Tetragonal Mg2YTaO6 from first principles

Mg2YTaO6 was modelled from Mg2ScTaO6 (P4/mmm; itself made from SrZrO3 by substitution) by replacing Sc by Y.

Structure relaxed by r2SCAN in our DFT code. Also run on that structure: rev-vdW-DF2 (VASP). Relaxed separately: PBEsol (our DFT code) and the machine-learned potential SevenNet-l3i5.

Computing times, on virtual CPUs of a shared Intel Xeon (Granite Rapids) server
Method | k-points | One run
r2SCAN (our DFT code) | 8×8×4 | 76 s on 1 CPU
r2SCAN (VASP) | 8×8×4 | not given
PBEsol (our DFT code) | 8×8×4 | 52 s on 1 CPU
rev-vdW-DF2 (VASP) | 8×8×4 | not given
r2SCAN (our DFT code, second run) | 8×8×4 | 38 s on 1 CPU
SevenNet-l3i5 | n/a | under 1 s on 1 CPU
One run is the wall time to compute the 10-atom cell from scratch, at fixed geometry with those k-points, plus any analysis of its bands, orbitals and charges, which differs between methods.

A machine-learned potential finds that this structure, once disturbed, distorts and gains at least 562 meV per atom.

The crystal is tetragonal (P4/mmm). Its primitive cell in fractional coordinates:
a, b, c = 4.104, 4.104, 8.233 Å; α, β, γ = 90°, 90°, 90°
O 0.5 0 0
O 0 0.5 0
O 0 0 0.2653
O 0.5 0 0.5
O 0 0.5 0.5
O 0 0 0.7347
Mg 0.5 0.5 0.1948
Mg 0.5 0.5 0.8052
Y 0 0 0
Ta 0 0 0.5

Ta has 6 O at 1.93 to 2.05 Å.

Property | Method and value
Band gap (eV) | r2SCAN gives 1.10, PBEsol gives 0.47, rev-vdW-DF2 gives 0.45
Formation energy (eV/atom) | r2SCAN gives −2.465, PBEsol gives −2.320, SevenNet-l3i5 gives −2.240
Volume per atom (Å³) | r2SCAN gives 13.87, PBEsol gives 13.79, SevenNet-l3i5 gives 14.13
Harmonic-mean electron mass (m_e) | r2SCAN gives 0.305, PBEsol gives 0.235
Highest TO phonon at Γ (cm⁻¹) | PBEsol gives 852, SevenNet-l3i5 gives 804

In r2SCAN the gap is indirect; the valence edge is mainly O p; the conduction edge is mainly Mg s. Local-orbital PBEsol in the program CP2K disagrees on the band gap, giving 0.17 eV.

At 0 K, PBEsol finds it unstable, with imaginary vibration at the zone centre (down to 334i cm⁻¹).